Relaxed structures: TiVO4

A uniaxial stress strained TiVO4 along [001]. Positive strain is tensile. Indices refer to the conventional cell of the ordered crystal (Pc). On the tetragonal axes of the simpler crystal in which Ti and V aren't told apart, [001] is of the type <101>. The atoms and the rest of the lattice relaxed, so that the only stress is the imposed one.

TiVO4 (Pc), spin-polarized, relaxed in PBE (Quantum ESPRESSO):
{"group": "Pc", "cell": {"a": 5.493, "b": 4.609, "c": 5.456, "beta": 115.03}, "sites": [["O", "2a", 0.0955, 0.4531, 0.4012], ["O", "2a", 0.3795, 0.0414, 0.0833], ["O", "2a", 0.5863, 0.4454, 0.8953], ["O", "2a", 0.8956, 0.0559, 0.5965], ["Ti", "2a", 0.7747, 0.2566, 0.2622], ["V", "2a", 0.2683, 0.2395, 0.7616]]}

TiVO4 (Pc), +0.5% uniaxial strain along [001], spin-polarized, relaxed in PBE (Quantum ESPRESSO):
{"group": "Pc", "cell": {"a": 5.499, "b": 4.596, "c": 5.483, "beta": 115.24}, "sites": [["O", "2a", 0.0949, 0.4546, 0.402], ["O", "2a", 0.38, 0.0402, 0.0827], ["O", "2a", 0.5859, 0.4466, 0.8965], ["O", "2a", 0.8962, 0.0546, 0.5956], ["Ti", "2a", 0.7747, 0.2565, 0.2617], ["V", "2a", 0.2683, 0.239, 0.7615]]}

TiVO4 (Pc), +1% uniaxial strain along [001], spin-polarized, relaxed in PBE (Quantum ESPRESSO):
{"group": "Pc", "cell": {"a": 5.506, "b": 4.583, "c": 5.511, "beta": 115.47}, "sites": [["O", "2a", 0.0944, 0.4558, 0.4028], ["O", "2a", 0.3806, 0.0391, 0.0819], ["O", "2a", 0.5854, 0.4477, 0.8973], ["O", "2a", 0.8967, 0.0534, 0.5946], ["Ti", "2a", 0.7746, 0.2566, 0.2619], ["V", "2a", 0.2683, 0.2385, 0.7614]]}

TiVO4 (Pc), +1.5% uniaxial strain along [001], spin-polarized, relaxed in PBE (Quantum ESPRESSO):
{"group": "Pc", "cell": {"a": 5.512, "b": 4.57, "c": 5.538, "beta": 115.69}, "sites": [["O", "2a", 0.0939, 0.457, 0.4035], ["O", "2a", 0.3811, 0.038, 0.0813], ["O", "2a", 0.585, 0.4487, 0.898], ["O", "2a", 0.8972, 0.0522, 0.5937], ["Ti", "2a", 0.7745, 0.2566, 0.2622], ["V", "2a", 0.2683, 0.238, 0.7613]]}

TiVO4 (Pc), +1.5% uniaxial strain along [001], other dimensions held, spin-polarized, relaxed in PBE (Quantum ESPRESSO):
{"group": "Pc", "cell": {"a": 5.508, "b": 4.609, "c": 5.538, "beta": 115.35}, "sites": [["O", "2a", 0.0946, 0.4547, 0.4024], ["O", "2a", 0.3793, 0.0393, 0.0814], ["O", "2a", 0.5858, 0.4458, 0.8971], ["O", "2a", 0.8954, 0.0544, 0.5938], ["Ti", "2a", 0.7759, 0.2574, 0.2638], ["V", "2a", 0.2691, 0.2369, 0.7615]]}
